CoGaSn (I4/mmm)

This crystal was modelled from IrGaSn (I4/mmm) by replacing Ir by Co.

How was it computed?
We optimised the atoms and lattice with plane-wave r2SCAN in our DFT code, keeping the symmetry. For comparison we relaxed it with the hybrid HSE06 (our DFT code).

Computing times, on virtual CPUs of a shared AMD EPYC server
Method | k-points | One run
r2SCAN (our DFT code) | 9×9×9 | 58 s on 1 CPU
r2SCAN+rVV10 (our DFT code) | 9×9×9 | 40 s on 1 CPU
HSE06 (our DFT code) | 7×7×7 | 41 s on 4 CPUs
HISS+SOC (our DFT code) | 7×7×7 | 2.3 min on 16 CPUs
PBEsol+DMFT (w2dynamics) | 10×10×10 | not given
One run is the wall time to compute the 6-atom cell from scratch, at fixed geometry with those k-points, plus any analysis of its bands, orbitals and charges, which differs between methods. DMFT's k-points and times are for primitive cells, which can have fewer atoms, and one run covers its bands and all the iterations of its loop.

The properties listed below are for a state with no moment on Co. The plasma energy is the unscreened one, from the bands' slopes on the Fermi surface, which was sampled on a fine grid of its own, and not on the k-mesh. It is not the plasmon's energy, which is shifted by transitions between bands. Among metals that have been measured, Drude fits to optical data mostly come within 10% of such values for simple and noble metals. They are up to about 40% lower for transition metals and their compounds, and lower still for strongly correlated ones. The mean over directions is a root mean square. The resistivity is only the part that phonons cause in a perfect, ordered crystal, by the Boltzmann equation with harmonic phonons and no thermal expansion. In tests, half of 74 compounds measured 1.1 to 2 times r2SCAN's value, or 1.2 to 2.1 times PBEsol's, in part from their defects. A quarter measured more, carbides often several times as much, and a few about a third less than was computed. The mean over directions is the inverse of the mean conductivity, and is near a polycrystal's value. HSE06 tends to make a metal's bands too wide and its moments too large, so a GGA is often nearer to measurement.

Where are the atoms?
The crystal is tetragonal (I4/mmm). Its primitive cell in extended XYZ format, in Å:
6
Lattice="-4.1801 0 0 0 4.1801 0 2.09 -2.09 -5.8023" pbc="T T T"
Ga 0 2.09 0
Ga -2.09 0 0
Sn -2.09 0 -2.901
Sn 0 2.09 -2.901
Co -2.09 2.09 -4.52
Co 0 0 -1.283

What does the calculation predict?
Property | Method and value
Formation energy (eV/atom) | r2SCAN gives −0.078, HSE06 gives 0.018
Volume per atom (Å³) | r2SCAN gives 16.90, HSE06 gives 16.72
Resistivity from phonons at 300 K (mean over directions), in μΩ cm | r2SCAN gives 15.9
Drude plasma energy (mean over directions), in eV | r2SCAN gives 3.73

It has no band gap in r2SCAN, and the states at the Fermi level are mainly Co d. It has none in HSE06 or HISS+SOC either. N12 in the program VASP disagrees on the formation energy, giving −0.310 eV/atom. PBEsol in our DFT code disagrees on the resistivity from phonons at 300 K (mean over directions), giving 21.4 μΩ cm. Dynamical mean-field theory (PBEsol+DMFT in w2dynamics; U = 7.3 eV and J = 0.88 eV on Co d) describes the paramagnet at 600 K. Such results depend on U and J. The paramagnet is a Fermi liquid. It has a mass enhancement of 1.3 and no large unscreened d moment.

What is known of its stability?
At 0 K, r2SCAN finds no imaginary vibration in a supercell of 162 atoms.